Relaxed structures: In2GaP3

One point defect at a time was put into In2GaP3: P vacancy (site 4 of 4); Ga vacancy; H interstitial. The perfect cell has 24 atoms. Its lattice was held, and the atoms relaxed.

In2GaP3 (P-4m2), relaxed in r2SCAN:
{"group": "P-4m2", "cell": {"a": 4.061, "c": 17.35}, "sites": [["Ga", "2g", 0, 0.5, 0.0749], ["In", "2g", 0, 0.5, 0.4124], ["In", "2g", 0, 0.5, 0.7627], ["P", "1b", 0.5, 0.5, 0], ["P", "1d", 0, 0, 0.5], ["P", "2e", 0, 0, 0.1491], ["P", "2f", 0.5, 0.5, 0.3248]]}

In2GaP3 (P-4m2), relaxed in PBEsol:
{"group": "P-4m2", "cell": {"a": 4.047, "c": 17.258}, "sites": [["Ga", "2g", 0, 0.5, 0.075], ["In", "2g", 0, 0.5, 0.4124], ["In", "2g", 0, 0.5, 0.7626], ["P", "1b", 0.5, 0.5, 0], ["P", "1d", 0, 0, 0.5], ["P", "2e", 0, 0, 0.1493], ["P", "2f", 0.5, 0.5, 0.3249]]}

In2GaP3 (P-4m2), relaxed in r2SCAN+D4:
{"group": "P-4m2", "cell": {"a": 4.046, "c": 17.292}, "sites": [["Ga", "2g", 0, 0.5, 0.0748], ["In", "2g", 0, 0.5, 0.4123], ["In", "2g", 0, 0.5, 0.7629], ["P", "1b", 0.5, 0.5, 0], ["P", "1d", 0, 0, 0.5], ["P", "2e", 0, 0, 0.1489], ["P", "2f", 0.5, 0.5, 0.3247]]}

A neutral P vacancy (site 4 of 4) in In2GaP3 (P-4m2), 24-atom cell, relaxed in r2SCAN:
{"group": "I-42m", "cell": {"a": 5.743, "c": 34.7}, "sites": [["Ga", "8i", 0.2477, 0.2477, 0.2116], ["In", "8i", 0.2297, 0.2297, 0.038], ["In", "8i", 0.2445, 0.2445, 0.3717], ["P", "2b", 0, 0, 0.5], ["P", "4d", 0, 0.5, 0.25], ["P", "4e", 0, 0, 0.1727], ["P", "4e", 0, 0, 0.3256], ["P", "8h", 0, 0.5, 0.0834]]}

A neutral P vacancy (site 4 of 4) in In2GaP3 (P-4m2), 24-atom cell, relaxed in PBEsol:
{"group": "I-42m", "cell": {"a": 5.723, "c": 34.516}, "sites": [["Ga", "8i", 0.2472, 0.2472, 0.2114], ["In", "8i", 0.2272, 0.2272, 0.0375], ["In", "8i", 0.2438, 0.2438, 0.3722], ["P", "2b", 0, 0, 0.5], ["P", "4d", 0, 0.5, 0.25], ["P", "4e", 0, 0, 0.1721], ["P", "4e", 0, 0, 0.3258], ["P", "8h", 0, 0.5, 0.0828]]}

A neutral P vacancy (site 4 of 4) in In2GaP3 (P-4m2), 24-atom cell, relaxed in r2SCAN+D4:
{"group": "I-42m", "cell": {"a": 5.722, "c": 34.585}, "sites": [["Ga", "8i", 0.2474, 0.2474, 0.2116], ["In", "8i", 0.2282, 0.2282, 0.0377], ["In", "8i", 0.2441, 0.2441, 0.3718], ["P", "2b", 0, 0, 0.5], ["P", "4d", 0, 0.5, 0.25], ["P", "4e", 0, 0, 0.1725], ["P", "4e", 0, 0, 0.3256], ["P", "8h", 0, 0.5, 0.0832]]}

A neutral Ga vacancy in In2GaP3 (P-4m2), 24-atom cell, spin-polarized, relaxed in r2SCAN:
23
Lattice="-4.0609 4.0609 0 -4.0609 -4.0609 0 4.0609 0 17.35" pbc="T T T"
Ga -6.091 0 1.228
Ga -2.03 0 1.228
P -4.061 -0.003 2.539
P 0 0.003 2.539
In -4.061 -2.03 4.083
In -4.061 2.03 4.09
P -2.033 -2.03 5.614
P -2.028 2.03 5.614
In -6.091 0 7.155
In -2.03 0 7.155
P -4.061 0.005 8.679
P 0 -0.005 8.679
In 0 -2.03 10.234
In 0 2.03 10.214
P -2.037 -2.03 11.746
P -2.024 2.03 11.746
In -2.03 0 13.313
In 2.03 0 13.313
P -4.061 0.022 14.824
P 0 -0.022 14.824
Ga 0 -2.03 16.014
P -1.956 -2.03 17.336
P 1.956 -2.03 17.336

A neutral Ga vacancy in In2GaP3 (P-4m2), 24-atom cell, spin-polarized, relaxed in PBEsol (doubtful):
23
Lattice="-4.0465 4.0465 0 -4.0465 -4.0465 0 4.0465 0 17.2582" pbc="T T T"
Ga -6.07 0 1.124
Ga -2.023 0 1.124
P -4.047 -0.014 2.462
P 0 0.014 2.462
In -4.046 -2.023 4.029
In -4.047 2.023 4.008
P -2.017 -2.023 5.564
P -2.029 2.023 5.564
In -6.07 0 7.118
In -2.023 0 7.118
P -4.047 -0.01 8.661
P 0 0.01 8.661
In 0 -2.023 10.2
In 0 2.023 10.237
P -2.004 -2.023 11.759
P -2.043 2.023 11.759
In -2.023 0 13.337
In 2.023 0 13.337
P -4.047 -0.12 14.899
P 0 0.12 14.899
Ga 0 -2.023 15.879
P -2.036 -2.023 17.095
P -2.01 2.023 17.095

A neutral Ga vacancy in In2GaP3 (P-4m2), 24-atom cell, spin-polarized, relaxed in r2SCAN+D4:
23
Lattice="-4.0464 4.0464 0 -4.0464 -4.0464 0 4.0464 0 17.2923" pbc="T T T"
Ga -6.07 0 1.202
Ga -2.023 0 1.202
P -4.046 -0.007 2.513
P 0 0.007 2.513
In -4.046 -2.023 4.061
In -4.046 2.023 4.058
P -2.023 -2.023 5.589
P -2.023 2.023 5.589
In -6.07 0 7.129
In -2.023 0 7.129
P -4.046 0.002 8.655
P 0 -0.002 8.655
In 0 -2.023 10.204
In 0 2.023 10.197
P -2.024 -2.023 11.724
P -2.023 2.023 11.724
In -2.023 0 13.292
In 2.023 0 13.292
P -4.046 -0.009 14.809
P 0 0.009 14.809
Ga 0 -2.023 15.959
P -1.972 -2.023 17.25
P 1.972 -2.023 17.25

A neutral H interstitial in In2GaP3 (P-4m2), 24-atom cell, relaxed in r2SCAN:
25
Lattice="-4.0609 4.0609 0 -4.0609 -4.0609 0 4.0609 0 17.35" pbc="T T T"
P -2.104 -2.036 0.099
P -2.104 2.036 0.099
Ga -6.166 0 1.389
Ga -2.099 0 1.379
P -4.13 0 2.643
P -0.076 0 2.65
In -4.139 -2.027 4.161
In -4.139 2.027 4.161
P -2.11 -2.042 5.655
P -2.11 2.042 5.655
In -2.087 0 7.135
In -6.183 0 7.179
P -4.118 0 8.637
P -0.096 0 8.676
In -0.158 -2.06 10.171
In -0.158 2.06 10.171
P -2.193 -2.091 11.71
P -2.193 2.091 11.71
In -1.114 0 12.576
In 2.01 0 13.277
H -2.963 0 14.267
P -0.013 0 14.884
P -4.194 0 14.959
Ga -0.075 -1.989 16.183
Ga -0.075 1.989 16.183

A neutral H interstitial in In2GaP3 (P-4m2), 24-atom cell, relaxed in PBEsol:
25
Lattice="-4.0465 4.0465 0 -4.0465 -4.0465 0 4.0465 0 17.2582" pbc="T T T"
P -2.091 -2.028 0.097
P -2.091 2.028 0.097
Ga -6.14 0 1.382
Ga -2.085 0 1.372
P -4.111 0 2.629
P -0.072 0 2.639
In -4.125 -2.018 4.14
In -4.125 2.018 4.14
P -2.104 -2.036 5.628
P -2.104 2.036 5.628
In -6.171 0 7.144
In -2.081 0 7.096
P -4.108 0 8.588
P -0.104 0 8.639
In -0.183 -2.057 10.116
In -0.183 2.057 10.116
P -2.21 -2.087 11.652
P -2.21 2.087 11.652
In -1.115 0 12.502
In 2.024 0 13.217
H -2.91 0 14.185
P -0.007 0 14.794
P -4.161 0 14.88
Ga -0.068 -1.981 16.094
Ga -0.068 1.981 16.094

A neutral H interstitial in In2GaP3 (P-4m2), 24-atom cell, relaxed in r2SCAN+D4:
25
Lattice="-4.0464 4.0464 0 -4.0464 -4.0464 0 4.0464 0 17.2923" pbc="T T T"
P -2.092 -2.028 0.096
P -2.092 2.028 0.096
Ga -6.141 0 1.381
Ga -2.089 0 1.371
P -4.113 0 2.63
P -0.073 0 2.637
In -4.126 -2.019 4.144
In -4.126 2.019 4.144
P -2.104 -2.035 5.635
P -2.104 2.035 5.635
In -2.084 0 7.111
In -6.169 0 7.155
P -4.11 0 8.608
P -0.103 0 8.652
In -0.173 -2.055 10.141
In -0.173 2.055 10.141
P -2.201 -2.081 11.679
P -2.201 2.081 11.679
In -1.102 0 12.532
In 2.015 0 13.239
H -2.929 0 14.222
P -0.008 0 14.836
P -4.164 0 14.908
Ga -0.07 -1.982 16.128
Ga -0.07 1.982 16.128
